Relaxed structures: Ca2TiMnO6

Hydrostatic pressure was applied to Ca2TiMnO6. The atoms and the lattice relaxed at each pressure.

Ca2TiMnO6 (P4/mmm), spin-polarized, not the ground state, unstable to distortion according to a learned potential, relaxed in LDA (VASP):
{"group": "P4/mmm", "cell": {"a": 3.755, "c": 7.453}, "sites": [["Ca", "2g", 0, 0, 0.2411], ["Mn", "1c", 0.5, 0.5, 0], ["O", "2e", 0, 0.5, 0.5], ["O", "2f", 0, 0.5, 0], ["O", "2h", 0.5, 0.5, 0.2434], ["Ti", "1d", 0.5, 0.5, 0.5]]}

Ca2TiMnO6 (P4/mmm), at 4 GPa, spin-polarized, not the ground state, relaxed in LDA (VASP):
{"group": "P4/mmm", "cell": {"a": 3.732, "c": 7.409}, "sites": [["Ca", "2g", 0, 0, 0.2415], ["Mn", "1c", 0.5, 0.5, 0], ["O", "2e", 0, 0.5, 0.5], ["O", "2f", 0, 0.5, 0], ["O", "2h", 0.5, 0.5, 0.2435], ["Ti", "1d", 0.5, 0.5, 0.5]]}

Ca2TiMnO6 (P4/mmm), at 8 GPa, spin-polarized, not the ground state, relaxed in LDA (VASP):
{"group": "P4/mmm", "cell": {"a": 3.711, "c": 7.368}, "sites": [["Ca", "2g", 0, 0, 0.2419], ["Mn", "1c", 0.5, 0.5, 0], ["O", "2e", 0, 0.5, 0.5], ["O", "2f", 0, 0.5, 0], ["O", "2h", 0.5, 0.5, 0.2436], ["Ti", "1d", 0.5, 0.5, 0.5]]}

Ca2TiMnO6 (P4/mmm), at 12 GPa, spin-polarized, not the ground state, relaxed in LDA (VASP):
{"group": "P4/mmm", "cell": {"a": 3.691, "c": 7.329}, "sites": [["Ca", "2g", 0, 0, 0.2423], ["Mn", "1c", 0.5, 0.5, 0], ["O", "2e", 0, 0.5, 0.5], ["O", "2f", 0, 0.5, 0], ["O", "2h", 0.5, 0.5, 0.2437], ["Ti", "1d", 0.5, 0.5, 0.5]]}
